Relaxed structures: SiC

The amount of N in SiC was varied, by putting it in place of one C atom (site 2 of 3) in cells of 36 and 12 atoms. In each cell the atoms and the lattice relaxed.

N substituting for C (site 2 of 3) in SiC (P63mc), 5.56% N, relaxed in r2SCAN (VASP):
{"group": "P31m", "cell": {"a": 5.32, "c": 15.061}, "sites": [["C", "1a", 0, 0, 0.0413], ["C", "2b", "1/3", "2/3", 0.0407], ["C", "2b", "1/3", "2/3", 0.7083], ["C", "3c", 0, 0.3314, 0.5425], ["C", "3c", 0, 0.3334, 0.208], ["C", "3c", 0, 0.6664, 0.3751], ["C", "3c", 0, 0.6681, 0.8729], ["N", "1a", 0, 0, 0.708], ["Si", "1a", 0, 0, 0.1668], ["Si", "1a", 0, 0, 0.8334], ["Si", "2b", "1/3", "2/3", 0.1665], ["Si", "2b", "1/3", "2/3", 0.8326], ["Si", "3c", 0, 0.3334, 0.3334], ["Si", "3c", 0, 0.3373, 0.6658], ["Si", "3c", 0, 0.6664, 0.5006], ["Si", "3c", 0, 0.6674, 0.9993]]}

N substituting for C (site 2 of 3) in SiC (P63mc), 5.56% N, relaxed in PBE (Quantum ESPRESSO):
{"group": "P31m", "cell": {"a": 5.349, "c": 15.139}, "sites": [["C", "1a", 0, 0, 0.0413], ["C", "2b", "1/3", "2/3", 0.0407], ["C", "2b", "1/3", "2/3", 0.7083], ["C", "3c", 0, 0.3315, 0.5424], ["C", "3c", 0, 0.3334, 0.208], ["C", "3c", 0, 0.6665, 0.3751], ["C", "3c", 0, 0.668, 0.873], ["N", "1a", 0, 0, 0.708], ["Si", "1a", 0, 0, 0.1668], ["Si", "1a", 0, 0, 0.8334], ["Si", "2b", "1/3", "2/3", 0.1665], ["Si", "2b", "1/3", "2/3", 0.8326], ["Si", "3c", 0, 0.3334, 0.3334], ["Si", "3c", 0, 0.3374, 0.6657], ["Si", "3c", 0, 0.6664, 0.5006], ["Si", "3c", 0, 0.6674, 0.9993]]}

N substituting for C (site 2 of 3) in SiC (P63mc), 16.7% N, relaxed in r2SCAN (VASP):
12
Lattice="-3.0762 0 0 1.5381 2.6641 0 0 0 -14.9195" pbc="T T T"
C 0 1.776 -14.337
Si 0 1.776 -12.439
C -1.538 0.888 -11.823
Si -1.538 0.888 -9.942
C 0 0 -9.306
Si 0 0 -7.424
C -1.538 0.888 -6.788
Si -1.538 0.888 -4.959
N 0 1.776 -4.355
Si 0 1.776 -2.505
C 0 0 -1.948
Si 0 0 -0.019
